Relaxed structures: La2NiZnO6

In La2NiZnO6, every O atom was replaced by S or Se. Each began in the structure of La2NiZnO6, and the atoms and the lattice relaxed within its symmetry.

La2NiZnO6 (R-3), relaxed in PBE (Quantum ESPRESSO):
{"group": "R-3", "cell": {"a": 5.586, "c": 13.207}, "sites": [["La", "6c", 0, 0, 0.2483], ["Ni", "3a", 0, 0, 0], ["O", "18f", 0.017, 0.5744, 0.7484], ["Zn", "3b", 0, 0, 0.5]]}
